Relaxed structures: Ag3Sn

In Ag3Sn, a fraction x of the Sn atoms was replaced by Sb. Every composition used one cell of 16 atoms with 4 of these sites, and the atoms and the lattice relaxed.

Ag6SnSb (Pmm2), relaxed in r2SCAN (VASP) (doubtful: the k-mesh, or the interpolation on it, may be too coarse):
{"group": "Pmm2", "cell": {"a": 4.806, "b": 6.052, "c": 5.265}, "sites": [["Ag", "1a", 0, 0, 0.8209], ["Ag", "1d", 0.5, 0.5, 0.1698], ["Ag", "2g", 0, 0.2529, 0.3412], ["Ag", "2h", 0.5, 0.254, 0.6613], ["Sb", "1c", 0.5, 0, 0.1718], ["Sn", "1b", 0, 0.5, 0.8325]]}

Ag12SnSb3 (Fmm2), relaxed in PBEsol (VASP):
{"group": "Fmm2", "cell": {"a": 9.541, "b": 11.915, "c": 10.415}, "sites": [["Ag", "8c", 0, 0.1247, 0.5778], ["Ag", "8c", 0, 0.1249, 0.0799], ["Ag", "8c", 0, 0.2496, 0.3387], ["Ag", "8d", 0.2479, 0, 0.1628], ["Ag", "16e", 0.2484, 0.1236, 0.4208], ["Sb", "4a", 0, 0, 0.832], ["Sb", "8b", 0.25, 0.25, 0.1675], ["Sn", "4a", 0, 0, 0.3315]]}
